Computed properties of Zr2TaMn3 (P4/mmm)

This crystal was modelled from Ti2TaMn3 (P4/mmm) by replacing Ti by Zr.

Method
We optimised the atoms and lattice with plane-wave PBEsol in VASP, keeping the symmetry. We then ran r2SCAN (Quantum ESPRESSO) on the result. For comparison we relaxed it with the machine-learned potential MACE-MPA-0.

Computing times, on virtual CPUs of a shared Intel Xeon server
Method | k-points | One run
PBEsol (VASP) | 12×12×4 | not given
r2SCAN (Quantum ESPRESSO) | 12×12×4 | 6.3 min on 16 CPUs
MACE-MPA-0 | n/a | under 1 s on 1 CPU
One run is the wall time to compute the 6-atom cell from scratch, at fixed geometry with those k-points, plus any analysis of its bands, orbitals and charges, which differs between methods.

The formation energy's elemental references include antiferromagnetic fcc Mn. The density of states is a broadened average over interpolated bands, and can be 20% or more from the value at the Fermi level itself. Bulk Zr2TaMn3 was computed with parallel spins. At its relaxed geometry under PBEsol, one antiparallel start ends within 15 meV per magnetic atom, so the true order is left open.

Structure
The crystal is tetragonal (P4/mmm). Its primitive cell in fractional coordinates:
a, b, c = 3.095, 3.095, 9.356 Å; α, β, γ = 90°, 90°, 90°
Zr 0 0 0.3308
Zr 0 0 0.6692
Mn 0.5 0.5 0.5
Mn 0.5 0.5 0.1558
Mn 0.5 0.5 0.8442
Ta 0 0 0

Properties
Formation energy (eV/atom): PBEsol gives −0.132, MACE-MPA-0 gives −0.139
Spin moment per atom (μB): PBEsol gives 0.13, r2SCAN gives 0.93
Volume per atom (Å³): PBEsol gives 14.94, MACE-MPA-0 gives 15.66
Bulk modulus (GPa): MACE-MPA-0 gives 156
Density of states at E_F (states/eV per atom): PBEsol gives 0.94, r2SCAN gives 1.16

It has no band gap in PBEsol, and the states at the Fermi level are mainly Mn d. With 15×15×5 k-points in place of 12×12×4, PBEsol converged to another spin state. mBEEF in the program VASP has no result, as it failed a test of convergence.

Stability
At 0 K, MACE-MPA-0 finds no imaginary vibration in a supercell of 24 atoms.